Relaxed structures: SiSSe

Shear strain was applied to SiSSe between [1-100] and [0001]. The strain is the decrease of the right angle between them, in hundredths of a radian. Only the atoms relaxed in the strained cells.

SiSSe (P3m1), relaxed in r2SCAN+D3(BJ)-ATM:
{"group": "P3m1", "cell": {"a": 3.382, "c": 6.06}, "sites": [["S", "1a", 0, 0, 0.2214], ["Se", "1b", "1/3", "2/3", 0.7708], ["Si", "1c", "2/3", "1/3", 0.0078]]}

SiSSe (P3m1), +0.75% shear strain between [1-100] and [0001], relaxed in PBE+D3(BJ):
{"group": "Cm", "cell": {"a": 5.84, "b": 3.372, "c": 5.881, "beta": 90.43}, "sites": [["S", "2a", 0.3348, 0, 0.2302], ["Se", "2a", 0.4984, 0.5, 0.7614], ["Si", "2a", 0.1667, 0.5, 0.0084]]}

SiSSe (P3m1), +1.5% shear strain between [1-100] and [0001], relaxed in PBE+D3(BJ):
{"group": "Cm", "cell": {"a": 5.84, "b": 3.372, "c": 5.881, "beta": 90.86}, "sites": [["S", "2a", 0.3363, 0, 0.2302], ["Se", "2a", 0.4969, 0.5, 0.7614], ["Si", "2a", 0.1668, 0.5, 0.0084]]}

SiSSe (P3m1), +2.25% shear strain between [1-100] and [0001], relaxed in PBE+D3(BJ):
{"group": "Cm", "cell": {"a": 5.841, "b": 3.372, "c": 5.881, "beta": 91.29}, "sites": [["S", "2a", 0.3378, 0, 0.2302], ["Se", "2a", 0.4953, 0.5, 0.7614], ["Si", "2a", 0.1668, 0.5, 0.0084]]}

SiSSe (P3m1), +2.25% shear strain between [1-100] and [0001], relaxed in r2SCAN+D3(BJ)-ATM:
{"group": "Cm", "cell": {"a": 5.858, "b": 3.382, "c": 6.061, "beta": 91.29}, "sites": [["S", "2a", 0.338, 0, 0.2214], ["Se", "2a", 0.4951, 0.5, 0.7708], ["Si", "2a", 0.1669, 0.5, 0.0078]]}
